Crystal record: PbCdI4 (C2/m)

The starting structure is a calculated one, made by putting other elements into a structure from the Materials Project or the Crystallography Open Database and relaxing it with the learned potential PET-OMat.

Method
The geometry is from HSE06+D3 (VASP, 450 eV cutoff) under symmetry constraints. Single-point runs followed with r2SCAN+rVV10 (VASP). Values from r2SCAN+D3(BJ) (our DFT code) and the machine-learned potential PET-OMat-S+D3(BJ) follow a separate relaxation.

Computing times, on virtual CPUs of a shared AMD EPYC server
Method | k-points | One run
HSE06+D3 (VASP) | 4×3×4 | not given
r2SCAN+D3(BJ) (our DFT code) | 5×4×5 | 68 s on 1 CPU
r2SCAN+rVV10 (VASP) | 5×4×5 | not given
SCAN+rVV10 (VASP) | 5×4×5 | not given
PET-OMat-S+D3(BJ) | n/a | under 1 s on 1 CPU
One run is the wall time to compute the 6-atom cell from scratch, at fixed geometry with those k-points, plus any analysis of its bands, orbitals and charges, which differs between methods. Semilocal runs correct the energies, forces and stresses of HSE06+D3 (VASP) for a coarse k-mesh, and a single run's time leaves them out.

Spin-orbit coupling is left out of the properties listed below, though the crystal holds I and Pb. The formation energy's elemental references include the I2 molecule. HSE06+D3 (VASP): In tests on layered crystals, this functional mostly had a layer's own lattice within 1%, but put the layers 2 to 3% too far apart. The HSE06+D3 k-mesh is coarse, which can put its gap about 0.05 eV off.

Structure
The crystal is monoclinic, C2/m (No. 12), with a = 16.119 Å, b = 4.422 Å, c = 7.795 Å, β = 118.1°. Its sites are Cd 2d (0, 1/2, 1/2); I 4i (0.1216, 0, 0.769), 4i (0.6262, 0, 0.314); Pb 2a (0, 0, 0). Cd has 6 I at 3.00 to 3.04 Å; Pb has 6 I at 3.21 to 3.22 Å.

Properties
Property | HSE06+D3 | r2SCAN+D3(BJ) | PET-OMat-S+D3(BJ) | r2SCAN+rVV10
Band gap (eV) | 2.86 | 2.41 | n/a | 2.41
Formation energy (eV/atom) | n/a | −0.963 | −0.893 | n/a
Volume per atom (Å³) | 40.86 | 39.78 | 38.90 | n/a
Bulk modulus (GPa) | n/a | n/a | 15 | n/a
Harmonic-mean electron mass (m_e) | 0.404 | 0.418 | n/a | 0.411
Harmonic-mean hole mass (m_e) | 1.00 | 0.98 | n/a | n/a

In HSE06+D3 the gap is indirect; the conduction edge is mainly Cd s and I p. rVV10 in our DFT code disagrees on the band gap, giving 1.69 eV.

Stability
At 0 K, rVV10 in our DFT code finds no imaginary vibration at the zone centre.